Relaxed structures from a DFT study of As on Ga's site in GaP (F-43m); neutral

They can include metastable forms, forms that only their symmetry keeps from distorting, and reference structures, such as a clean host or a free molecule. Many lattices were held, and may come from another functional.

A supercell with the defect (1 As, 31 Ga and 32 P atoms), relaxed in r2SCAN:
64
Lattice="0 10.9335 0 -10.9335 0 0 0 0 10.9335" pbc="T T T"
Ga -2.754 2.752 0.005
Ga -5.467 5.465 0
Ga 0 5.464 0.001
Ga -8.179 8.177 0.005
Ga -5.467 10.931 0.001
As 0 10.931 0
P -9.49 1.442 1.445
P -4.102 1.365 1.368
P -6.825 4.107 1.369
P -1.368 4.1 1.368
P -9.566 6.829 1.368
P -4.109 6.823 1.369
P -1.444 9.487 1.444
P -6.832 9.564 1.368
Ga -5.468 2.732 2.735
Ga -8.199 5.463 2.735
Ga -2.735 5.467 2.735
Ga -5.465 8.197 2.735
Ga -2.754 0.002 2.754
Ga -0.005 2.752 2.755
Ga -10.929 8.177 2.755
Ga -8.18 10.927 2.755
P -6.825 1.367 4.109
P -1.368 1.365 4.103
P -9.565 4.107 4.11
P -4.1 4.098 4.1
P -6.834 6.832 4.1
P -1.369 6.823 4.109
P -9.566 9.564 4.103
P -4.109 9.563 4.109
Ga -8.199 2.732 5.466
Ga -2.735 2.732 5.469
Ga -5.467 5.465 5.467
Ga 0 5.465 5.467
Ga -8.199 8.197 5.469
Ga -2.734 8.197 5.466
Ga -5.467 10.932 5.467
Ga 0 10.931 5.467
P -9.566 1.365 6.832
P -4.109 1.367 6.825
P -6.834 4.098 6.834
P -1.368 4.107 6.825
P -9.565 6.823 6.825
P -4.1 6.832 6.834
P -6.825 9.563 6.825
P -1.368 9.564 6.832
Ga -8.18 0.002 8.18
Ga -5.465 2.732 8.2
Ga -10.929 2.752 8.18
Ga -8.199 5.466 8.2
Ga -2.735 5.463 8.199
Ga -5.468 8.197 8.2
Ga -0.005 8.177 8.18
Ga -2.754 10.928 8.18
P -1.445 1.443 9.49
P -9.489 9.486 9.49
P -6.832 1.365 9.566
P -9.566 4.1 9.567
P -4.109 4.107 9.566
P -6.825 6.823 9.566
P -1.368 6.829 9.566
P -4.102 9.564 9.567
Ga -8.18 2.752 10.93
Ga -2.754 8.177 10.929

A supercell with the defect (1 As, 107 Ga and 108 P atoms), relaxed in r2SCAN:
216
Lattice="0 16.4002 0 -16.4002 0 0 0 0 16.4002" pbc="T T T"
Ga -5.472 0.001 -0.001
Ga -8.201 2.734 0.001
Ga -13.65 2.75 0.008
Ga -2.769 2.765 0.004
Ga -10.924 5.476 0.001
Ga -5.481 5.481 -0.001
Ga -0.002 5.467 0.002
Ga -13.666 8.199 0.001
Ga -8.198 8.202 0
Ga -2.735 8.199 0
Ga -10.919 10.919 -0.001
Ga -5.471 10.929 -0.001
Ga 0.001 10.929 -0.001
Ga -13.635 13.631 0.004
Ga -8.201 13.665 0
Ga -10.933 16.398 0.002
P -9.567 1.366 1.368
P -4.108 1.371 1.367
P -12.286 4.114 1.37
P -6.836 4.103 1.367
P -1.369 4.102 1.369
P -15.034 6.833 1.368
P -9.561 6.839 1.369
P -4.103 6.835 1.368
P -12.297 9.564 1.367
P -6.834 9.566 1.368
P -1.367 9.565 1.367
P -15.029 12.292 1.367
P -9.565 12.297 1.368
P -4.104 12.296 1.364
P -12.299 15.031 1.37
P -6.835 15.033 1.367
P -1.414 14.986 1.414
P -14.951 1.449 1.482
Ga -8.201 0 2.735
Ga -2.746 0.016 2.746
Ga -10.93 2.735 2.736
Ga -5.473 2.737 2.737
Ga -13.665 5.47 2.736
Ga -8.2 5.469 2.736
Ga -2.736 5.47 2.736
Ga -10.931 8.2 2.736
Ga -5.466 8.202 2.735
Ga 0 8.199 2.735
Ga -13.663 10.927 2.737
Ga -8.198 10.934 2.735
Ga -2.732 10.935 2.732
Ga -16.384 13.654 2.746
Ga -10.93 13.665 2.736
Ga -5.466 13.668 2.732
Ga -0.004 2.765 2.769
Ga -13.635 16.396 2.769
P -12.278 1.37 4.122
P -6.836 1.367 4.102
P -1.367 1.371 4.108
P -15.031 4.122 4.122
P -9.565 4.102 4.102
P -4.101 4.101 4.101
P -12.298 6.835 4.102
P -6.833 6.835 4.101
P -1.368 6.835 4.103
P -15.033 9.564 4.102
P -9.565 9.568 4.101
P -4.099 9.569 4.099
P -12.299 12.299 4.101
P -6.831 12.301 4.099
P -1.364 12.296 4.104
P -15.029 15.033 4.108
P -9.565 15.032 4.103
P -4.104 15.036 4.104
Ga -10.919 0.001 5.481
Ga -5.471 0.001 5.471
Ga 0.001 0.001 5.472
Ga -13.665 2.735 5.471
Ga -8.201 2.735 5.469
Ga -2.737 2.737 5.473
Ga -10.933 5.467 5.468
Ga -5.467 5.469 5.467
Ga 0.001 5.481 5.481
Ga -13.665 8.2 5.469
Ga -8.2 8.201 5.468
Ga -2.735 8.202 5.466
Ga -10.931 10.933 5.467
Ga -5.466 10.934 5.466
Ga 0.001 10.929 5.471
Ga -13.663 13.664 5.473
Ga -8.198 13.666 5.466
Ga -2.732 13.668 5.466
P -15.033 1.368 6.835
P -9.561 1.37 6.841
P -4.102 1.367 6.836
P -12.299 4.101 6.836
P -6.834 4.102 6.834
P -1.367 4.103 6.836
P -15.031 6.839 6.841
P -9.566 6.834 6.834
P -4.101 6.835 6.833
P -12.298 9.567 6.834
P -6.833 9.568 6.833
P -1.368 9.566 6.834
P -15.033 12.298 6.836
P -9.565 12.299 6.833
P -4.099 12.301 6.831
P -12.297 15.033 6.836
P -6.834 15.032 6.834
P -1.367 15.033 6.835
Ga -13.666 -0.001 8.201
Ga -8.198 0 8.198
Ga -2.735 0 8.201
Ga -10.934 2.734 8.203
Ga -5.469 2.735 8.201
Ga -0.001 2.734 8.201
Ga -13.666 5.466 8.203
Ga -8.201 5.467 8.201
Ga -2.736 5.469 8.2
Ga -10.933 8.199 8.201
Ga -5.468 8.201 8.2
Ga 0 8.202 8.198
Ga -13.665 10.931 8.201
Ga -8.2 10.933 8.2
Ga -2.735 10.934 8.198
Ga -10.931 13.665 8.2
Ga -5.466 13.666 8.198
Ga 0 13.665 8.201
P -12.301 1.366 9.568
P -6.841 1.37 9.561
P -1.368 1.366 9.567
P -15.034 4.1 9.568
P -9.568 4.101 9.568
P -4.102 4.102 9.565
P -12.299 6.832 9.568
P -6.834 6.834 9.566
P -1.369 6.839 9.561
P -15.031 9.559 9.561
P -9.566 9.566 9.566
P -4.101 9.568 9.565
P -12.298 12.298 9.565
P -6.833 12.299 9.565
P -1.368 12.298 9.565
P -15.034 15.033 9.567
P -9.561 15.031 9.561
P -4.103 15.032 9.565
Ga -10.924 -0.001 10.924
Ga -5.481 0.001 10.919
Ga -13.669 2.731 10.936
Ga -8.203 2.734 10.934
Ga -2.736 2.735 10.93
Ga -10.935 5.465 10.935
Ga -5.468 5.467 10.933
Ga -0.001 5.476 10.924
Ga -13.666 8.197 10.934
Ga -8.201 8.199 10.933
Ga -2.736 8.2 10.931
Ga -10.933 10.932 10.933
Ga -5.467 10.933 10.931
Ga 0.001 10.919 10.919
Ga -13.665 13.664 10.93
Ga -8.2 13.665 10.931
Ga -2.736 13.665 10.93
Ga -0.002 16.399 10.933
P -15.037 1.363 12.305
P -9.568 1.366 12.301
P -4.122 1.37 12.278
P -12.302 4.098 12.302
P -6.836 4.101 12.299
P -1.37 4.114 12.286
P -15.034 6.832 12.301
P -9.568 6.832 12.299
P -4.102 6.835 12.298
P -12.299 9.564 12.299
P -6.834 9.567 12.298
P -1.367 9.564 12.297
P -15.031 12.278 12.278
P -9.565 12.298 12.298
P -4.101 12.299 12.299
P -12.286 15.03 12.286
P -6.836 15.033 12.297
P -1.369 15.031 12.299
Ga -0.008 2.75 13.65
Ga -0.004 13.631 13.635
Ga -13.65 16.392 13.65
Ga -2.769 16.396 13.635
Ga -8.201 -0.001 13.666
Ga -10.936 2.731 13.669
Ga -5.471 2.735 13.665
Ga -13.669 5.464 13.669
Ga -8.203 5.466 13.666
Ga -2.736 5.47 13.665
Ga -10.934 8.197 13.666
Ga -5.469 8.2 13.665
Ga -0.001 8.199 13.666
Ga -13.665 10.929 13.665
Ga -8.201 10.931 13.665
Ga -2.737 10.927 13.663
Ga -10.93 13.664 13.665
Ga -5.473 13.664 13.663
P -12.305 1.363 15.037
P -6.835 1.368 15.033
P -1.482 1.449 14.951
P -15.037 4.095 15.037
P -9.568 4.1 15.034
P -4.122 4.122 15.031
P -12.301 6.832 15.034
P -6.841 6.839 15.031
P -1.368 6.833 15.034
P -15.033 9.565 15.033
P -9.561 9.559 15.031
P -4.102 9.564 15.033
P -12.278 12.278 15.031
P -6.836 12.298 15.033
P -1.367 12.292 15.029
P -14.951 14.919 14.951
P -9.567 15.033 15.034
P -4.108 15.033 15.029
As -16.383 0.017 16.383
Ga -2.746 13.654 16.384

A supercell with the defect (1 As, 31 Ga and 32 P atoms), relaxed in HSE06 with r2SCAN's correction to the forces for the k-mesh:
64
Lattice="0 10.9251 0 -10.9251 0 0 0 0 10.9251" pbc="T T T"
Ga -5.463 0 0
As 0 0 0
Ga -2.752 2.751 0.005
Ga -5.463 5.462 0
Ga 0 5.462 0
Ga -8.174 8.173 0.005
P -9.486 1.439 1.439
P -4.098 1.367 1.366
P -6.819 4.106 1.367
P -1.366 4.099 1.366
P -9.558 6.827 1.366
P -4.105 6.82 1.367
P -1.439 9.486 1.439
P -6.826 9.559 1.366
Ga -5.465 2.732 2.733
Ga -8.193 5.461 2.733
Ga -2.733 5.464 2.733
Ga -5.461 8.192 2.733
Ga -2.752 0.004 2.752
Ga -0.005 2.751 2.752
Ga -10.921 8.173 2.752
Ga -8.174 10.92 2.752
P -6.819 1.368 4.105
P -1.366 1.367 4.098
P -9.557 4.106 4.105
P -4.096 4.097 4.096
P -6.828 6.829 4.096
P -1.367 6.82 4.105
P -9.558 9.559 4.098
P -4.105 9.558 4.105
Ga -5.463 0 5.463
Ga 0 0 5.463
Ga -8.193 2.732 5.461
Ga -2.733 2.732 5.465
Ga -5.463 5.462 5.463
Ga 0 5.462 5.463
Ga -8.193 8.192 5.465
Ga -2.733 8.192 5.461
P -9.558 1.367 6.826
P -4.105 1.368 6.819
P -6.828 4.097 6.828
P -1.367 4.106 6.819
P -9.557 6.82 6.819
P -4.096 6.829 6.828
P -6.819 9.558 6.819
P -1.366 9.559 6.826
Ga -8.174 0.004 8.174
Ga -5.461 2.732 8.193
Ga -10.921 2.751 8.174
Ga -8.193 5.464 8.193
Ga -2.733 5.461 8.193
Ga -5.465 8.192 8.193
Ga -0.005 8.173 8.174
Ga -2.752 10.92 8.174
P -1.439 1.439 9.486
P -9.486 9.486 9.486
P -6.826 1.367 9.558
P -9.558 4.099 9.558
P -4.105 4.106 9.557
P -6.819 6.82 9.557
P -1.366 6.827 9.558
P -4.098 9.559 9.558
Ga -8.174 2.751 10.921
Ga -2.752 8.173 10.921

A supercell with the defect (1 As, 31 Ga and 32 P atoms), relaxed in PBEsol with r2SCAN's correction to the forces for the k-mesh:
64
Lattice="0 10.9486 0 -10.9486 0 0 0 0 10.9486" pbc="T T T"
Ga -5.475 -0.001 0.001
As -0.001 -0.001 0.001
Ga -2.757 2.756 0.007
Ga -5.475 5.474 0.001
Ga -0.001 5.474 0.001
Ga -8.193 8.192 0.007
P -9.51 1.439 1.438
P -4.108 1.37 1.369
P -6.835 4.114 1.37
P -1.369 4.109 1.369
P -9.578 6.841 1.369
P -4.112 6.836 1.37
P -1.438 9.511 1.438
P -6.84 9.58 1.369
Ga -5.477 2.738 2.739
Ga -8.211 5.471 2.739
Ga -2.739 5.476 2.739
Ga -5.473 8.21 2.739
Ga -2.757 0.005 2.757
Ga -0.007 2.756 2.757
Ga -10.943 8.192 2.757
Ga -8.193 10.942 2.757
P -6.835 1.371 4.112
P -1.369 1.37 4.108
P -9.578 4.114 4.112
P -4.105 4.106 4.105
P -6.843 6.844 4.105
P -1.37 6.836 4.112
P -9.578 9.58 4.108
P -4.112 9.579 4.112
Ga -5.475 -0.001 5.475
Ga -0.001 -0.001 5.475
Ga -8.211 2.738 5.473
Ga -2.739 2.738 5.477
Ga -5.475 5.474 5.475
Ga -0.001 5.474 5.475
Ga -8.211 8.21 5.477
Ga -2.739 8.21 5.473
P -9.578 1.37 6.84
P -4.112 1.371 6.835
P -6.843 4.106 6.843
P -1.37 4.114 6.835
P -9.578 6.836 6.835
P -4.105 6.844 6.843
P -6.835 9.579 6.835
P -1.369 9.58 6.84
Ga -8.193 0.005 8.193
Ga -5.473 2.738 8.211
Ga -10.943 2.756 8.193
Ga -8.211 5.476 8.211
Ga -2.739 5.471 8.211
Ga -5.477 8.21 8.211
Ga -0.007 8.192 8.193
Ga -2.757 10.942 8.193
P -1.438 1.439 9.51
P -9.51 9.511 9.51
P -6.84 1.37 9.578
P -9.578 4.109 9.578
P -4.112 4.114 9.578
P -6.835 6.836 9.578
P -1.369 6.841 9.578
P -4.108 9.58 9.578
Ga -8.193 2.756 10.943
Ga -2.757 8.192 10.943
